Crystal record: EuPtCu12 (Fm-3c)

The starting structure is that of LaCoCu12 (Fm-3c), with La replaced by Eu, and Co replaced by Pt.

Method
VASP relaxed the atoms and the lattice in PBE+U, with PBE PAW potentials (Cu, Eu, Pt), a 520 eV cutoff, Gaussian smearing of 0.1 eV, U = 6 eV on Eu f and 4×4×4 k-points along the computed cell's own vectors. The spins are collinear and spin–orbit coupling is left out, so no moment has an orbital part. An atom's moment is the part within a sphere round it, so the atoms' moments needn't add up to the cell's. In a test, a search of spin orders like the one below ended with antiparallel spins for three in four known antiferromagnets, and with parallel ones for seven in eight ferromagnets.

Computing times, on virtual CPUs of a shared server
Method | k-points | Work | Runs | Total CPU time
PBE+U (VASP) | 4×4×4 | 1 cell of 28 atoms, relaxed | 4 | 22 h
A total includes any relaxation, mostly from another method's geometry, and further runs for band edges, spin states, other properties or references, whose cells and meshes can differ.

The PBE+U formation energy is against the pure elements, each relaxed by the same method, and has no fitted corrections. In a test on known compounds, such values lay typically 0.05 eV per atom from measured enthalpies, and over 0.18 in one case of ten. It doesn't show whether the crystal is stable against other compounds.

Results
Property | Method and value
Net spin moment of the 28-atom cell | PBE+U gives 0.00 μB
Formation energy | PBE+U gives −0.076 eV/atom
Volume | PBE+U gives 14.57 Å³ per atom

In PBE+U the state given has antiparallel spins that cancel, and no gap or one of under 0.1 eV. Its spins started with sizes of 7 μB on Eu. The crystal was first relaxed from a start with parallel spins, and one other pattern of signs was then tried at that geometry. That lay 1 meV per atom of Eu below the first state, so it was relaxed in its turn and is the one given. The first had parallel spins, with a net moment of 14.03 μB for this cell. So small a difference leaves the true order open. The relaxation kept the symmetry of the atoms and their starting spins. Any distortions of under 0.02 Å were then averaged out.

Structure
The crystal is cubic (Fm-3c). Its 28-atom cell in fractional coordinates:
a, b, c = 8.325, 8.325, 8.325 Å; α, β, γ = 60°, 60°, 60°
Cu 0.1987 0.4365 0.8013
Cu 0.4365 0.1987 0.5635
Cu 0.5635 0.8013 0.4365
Cu 0.3013 0.0635 0.9365
Cu 0.0635 0.3013 0.6987
Cu 0.6987 0.0635 0.3013
Cu 0.3013 0.9365 0.6987
Cu 0.0635 0.9365 0.3013
Cu 0.6987 0.3013 0.9365
Cu 0.4365 0.5635 0.8013
Cu 0.8013 0.4365 0.5635
Cu 0.5635 0.1987 0.8013
Cu 0.5635 0.4365 0.1987
Cu 0.8013 0.1987 0.4365
Cu 0.1987 0.5635 0.4365
Cu 0.1987 0.8013 0.5635
Cu 0.4365 0.8013 0.1987
Cu 0.9365 0.3013 0.0635
Cu 0.9365 0.6987 0.3013
Cu 0.3013 0.6987 0.0635
Cu 0.9365 0.0635 0.6987
Cu 0.6987 0.9365 0.0635
Cu 0.0635 0.6987 0.9365
Cu 0.8013 0.5635 0.1987
Eu 0.25 0.25 0.25
Eu 0.75 0.75 0.75
Pt 0.5 0.5 0.5
Pt 0 0 0

Spin moments in μB, in the same order of atoms:
PBE+U: 0.00 0.00 0.00 0.00 0.00 0.00 0.00 0.00 0.00 0.00 0.00 0.00 0.00 0.00 0.00 0.00 0.00 0.00 0.00 0.00 0.00 0.00 0.00 0.00 6.71 −6.71 0.00 0.00